Relaxed structures: LaGaSe2

In LaGaSe2, every Ga atom was replaced by Al or In. Each began in the structure of LaGaSe2, and the atoms and the lattice relaxed within its symmetry.

LaGaSe2 (P21), relaxed in r2SCAN (our DFT code):
{"group": "P2_1", "cell": {"a": 4.183, "b": 6.897, "c": 7.285, "beta": 105.82}, "sites": [["Ga", "2a", 0.2443, 0.5539, 0.2758], ["La", "2a", 0.0941, 0.997, 0.1867], ["Se", "2a", 0.2689, 0.3163, 0.5386], ["Se", "2a", 0.461, 0.8137, 0.9109]]}

LaGaSe2 (P21), relaxed in rMS-RPBEl (VASP):
{"group": "P2_1", "cell": {"a": 4.147, "b": 6.95, "c": 7.314, "beta": 105.87}, "sites": [["Ga", "2a", 0.2086, 0.5506, 0.2698], ["La", "2a", 0.0958, 0.9989, 0.189], ["Se", "2a", 0.2714, 0.3164, 0.5403], ["Se", "2a", 0.4599, 0.8151, 0.915]]}

LaGaSe2 (P21), relaxed in PBE0 (our DFT code):
{"group": "P2_1", "cell": {"a": 4.148, "b": 6.905, "c": 7.276, "beta": 105.78}, "sites": [["Ga", "2a", 0.2281, 0.5538, 0.2756], ["La", "2a", 0.0943, 0.997, 0.1862], ["Se", "2a", 0.2682, 0.3165, 0.5391], ["Se", "2a", 0.4601, 0.8137, 0.9111]]}

LaGaSe2 (P21), relaxed in AM05 (SIESTA):
{"group": "P2_1", "cell": {"a": 4.076, "b": 6.904, "c": 7.255, "beta": 106.21}, "sites": [["Ga", "2a", 0.1554, 0.5558, 0.2737], ["La", "2a", 0.0948, 0.9999, 0.1882], ["Se", "2a", 0.2678, 0.309, 0.5403], ["Se", "2a", 0.4564, 0.8163, 0.9121]]}

LaAlSe2 (P21), relaxed in PBEsol (our DFT code):
{"group": "P2_1", "cell": {"a": 4.116, "b": 6.736, "c": 7.153, "beta": 106.15}, "sites": [["Al", "2a", 0.2563, 0.5522, 0.2814], ["La", "2a", 0.0922, 0.0015, 0.1809], ["Se", "2a", 0.2607, 0.3046, 0.5418], ["Se", "2a", 0.4524, 0.8227, 0.9053]]}

LaAlSe2 (P21), relaxed in rMS-RPBEl (VASP):
{"group": "P2_1", "cell": {"a": 4.274, "b": 6.796, "c": 7.235, "beta": 106.06}, "sites": [["Al", "2a", 0.2978, 0.5528, 0.2836], ["La", "2a", 0.0881, 0.9977, 0.1762], ["Se", "2a", 0.2672, 0.3123, 0.5409], ["Se", "2a", 0.4558, 0.8183, 0.9044]]}

LaAlSe2 (P21), relaxed in HSE06 (our DFT code):
{"group": "P2_1", "cell": {"a": 4.246, "b": 6.763, "c": 7.193, "beta": 106.05}, "sites": [["Al", "2a", 0.2952, 0.5529, 0.284], ["La", "2a", 0.0886, 0.9971, 0.1771], ["Se", "2a", 0.2664, 0.3121, 0.5403], ["Se", "2a", 0.4552, 0.8189, 0.9028]]}

LaAlSe2 (P21), relaxed in PBE0 (our DFT code):
{"group": "P2_1", "cell": {"a": 4.252, "b": 6.763, "c": 7.194, "beta": 106.1}, "sites": [["Al", "2a", 0.2964, 0.553, 0.2842], ["La", "2a", 0.0883, 0.9969, 0.1767], ["Se", "2a", 0.2663, 0.3124, 0.5402], ["Se", "2a", 0.4552, 0.8186, 0.9024]]}

LaInSe2 (started in P21), relaxed in PBEsol (our DFT code) (doubtful: it relaxed to a cell whose proportions differ from the given one's by over 8%):
{"group": "Cmc2_1", "cell": {"a": 4.068, "b": 14.322, "c": 7.094}, "sites": [["In", "4a", 0, 0.1338, 0.0571], ["La", "4a", 0, 0.0938, 0.5042], ["Se", "4a", 0, 0.2739, 0.8132], ["Se", "4a", 0, 0.4624, 0.3065]]}

LaInSe2 (P21), relaxed in PBE0 (our DFT code):
{"group": "P2_1", "cell": {"a": 4.102, "b": 7.323, "c": 7.733, "beta": 105.39}, "sites": [["In", "2a", 0.145, 0.5572, 0.291], ["La", "2a", 0.0776, 0.9886, 0.1552], ["Se", "2a", 0.2868, 0.3415, 0.5738], ["Se", "2a", 0.4536, 0.7937, 0.9073]]}

LaInSe2 (P21), relaxed in AM05 (SIESTA):
{"group": "P2_1", "cell": {"a": 4.1, "b": 7.169, "c": 7.495, "beta": 105.88}, "sites": [["In", "2a", 0.1335, 0.5582, 0.2675], ["La", "2a", 0.0939, 0.0027, 0.1879], ["Se", "2a", 0.2741, 0.3148, 0.5482], ["Se", "2a", 0.4617, 0.8052, 0.9234]]}

LaAlSe2 (P21), held on the lattice of LaGaSe2, relaxed in r2SCAN (our DFT code):
{"group": "P2_1", "cell": {"a": 4.183, "b": 6.897, "c": 7.285, "beta": 105.83}, "sites": [["Al", "2a", 0.2931, 0.5521, 0.2843], ["La", "2a", 0.0883, 0.9953, 0.1772], ["Se", "2a", 0.2692, 0.315, 0.5395], ["Se", "2a", 0.4563, 0.8186, 0.9025]]}

LaAlSe2 (P21), held on the lattice of LaGaSe2, relaxed in PBEsol (our DFT code):
{"group": "P2_1", "cell": {"a": 4.054, "b": 6.834, "c": 7.201, "beta": 106.16}, "sites": [["Al", "2a", 0.239, 0.5517, 0.2804], ["La", "2a", 0.0928, 0.0003, 0.1815], ["Se", "2a", 0.2618, 0.3053, 0.5411], ["Se", "2a", 0.4518, 0.8236, 0.9042]]}

LaAlSe2 (P21), held on the lattice of LaGaSe2, relaxed in rMS-RPBEl (VASP):
{"group": "P2_1", "cell": {"a": 4.139, "b": 6.943, "c": 7.322, "beta": 105.81}, "sites": [["Al", "2a", 0.2782, 0.552, 0.283], ["La", "2a", 0.089, 0.9953, 0.1766], ["Se", "2a", 0.2677, 0.3144, 0.5405], ["Se", "2a", 0.4545, 0.8193, 0.9025]]}

LaAlSe2 (P21), held on the lattice of LaGaSe2, relaxed in HSE06 (our DFT code):
{"group": "P2_1", "cell": {"a": 4.143, "b": 6.906, "c": 7.277, "beta": 105.77}, "sites": [["Al", "2a", 0.2811, 0.5524, 0.2832], ["La", "2a", 0.089, 0.9949, 0.1772], ["Se", "2a", 0.2679, 0.3149, 0.5398], ["Se", "2a", 0.455, 0.8189, 0.9019]]}

LaAlSe2 (P21), held on the lattice of LaGaSe2, relaxed in PBE0 (our DFT code):
{"group": "P2_1", "cell": {"a": 4.148, "b": 6.905, "c": 7.276, "beta": 105.78}, "sites": [["Al", "2a", 0.2824, 0.5525, 0.2834], ["La", "2a", 0.0888, 0.9946, 0.1769], ["Se", "2a", 0.2679, 0.3152, 0.5397], ["Se", "2a", 0.455, 0.8187, 0.9014]]}
